Relaxed structures: ScTaRu2Si2

Films of ScTaRu2Si2 with (100) faces were cut to different thicknesses. Each has the bulk's composition, and bare surfaces. Indices refer to the conventional cell of the ordered crystal (Pmn21). The in-plane lattice was held at the bulk's, and all atoms relaxed.

The (100) surface of ScTaRu2Si2 (Pmn21), 4.0 Å film, relaxed in PBE (VASP):
12
Lattice="6.3045 0 0 0 7.297 0 0 0 15.0051" pbc="T T F"
Si 0.702 5.3 6.184
Sc 4.503 1.891 6.302
Ru 2.798 4.114 6.417
Si 3.545 6.479 6.401
Ta 1.619 0.919 7.05
Ru 0.489 3.188 7.497
Ru 5.815 6.836 7.508
Ta 4.686 4.567 7.955
Ru 3.507 0.466 8.588
Si 2.759 2.831 8.604
Sc 1.801 5.539 8.704
Si 5.602 1.651 8.821

The (100) surface of ScTaRu2Si2 (Pmn21), 6.0 Å film, relaxed in PBE (VASP):
18
Lattice="6.3045 0 0 0 7.297 0 0 0 17.0102" pbc="T T F"
Si 3.404 6.491 6.371
Ru 2.503 4.229 6.475
Si 0.181 4.437 6.454
Ru 5.786 6.721 6.51
Sc 4.764 2.259 6.569
Ta 1.679 1.332 6.924
Ru 3.561 0.555 8.505
Si 6.022 0.649 8.505
Ru 0.552 3.07 8.505
Si 3.033 3.157 8.505
Ta 4.77 5.177 8.505
Sc 1.585 5.775 8.505
Ta 1.679 1.332 10.086
Sc 4.764 2.259 10.441
Ru 2.503 4.229 10.536
Ru 5.786 6.721 10.501
Si 0.181 4.437 10.557
Si 3.404 6.491 10.639

The (100) surface of ScTaRu2Si2 (Pmn21), 8.0 Å film, relaxed in PBE (VASP):
24
Lattice="6.3045 0 0 0 7.297 0 0 0 19.0153" pbc="T T F"
Si 3.525 6.222 6.421
Ru 2.463 4.101 6.49
Si 0.179 4.593 6.488
Sc 4.809 2.327 6.566
Ru 5.821 6.851 6.551
Ta 1.687 1.312 6.902
Ru 3.645 0.491 8.329
Ru 0.559 3.146 8.441
Si 2.996 3.012 8.525
Sc 1.54 5.89 8.539
Si 6.07 0.772 8.55
Ta 4.721 5.063 8.639
Ta 1.583 1.414 10.376
Sc 4.765 2.242 10.476
Si 0.234 4.421 10.465
Si 3.308 6.66 10.49
Ru 5.745 6.795 10.574
Ru 2.66 4.14 10.686
Ta 4.617 4.961 12.113
Sc 1.495 5.976 12.45
Ru 3.842 0.453 12.525
Si 6.125 0.945 12.527
Ru 0.484 3.203 12.464
Si 2.779 2.573 12.594
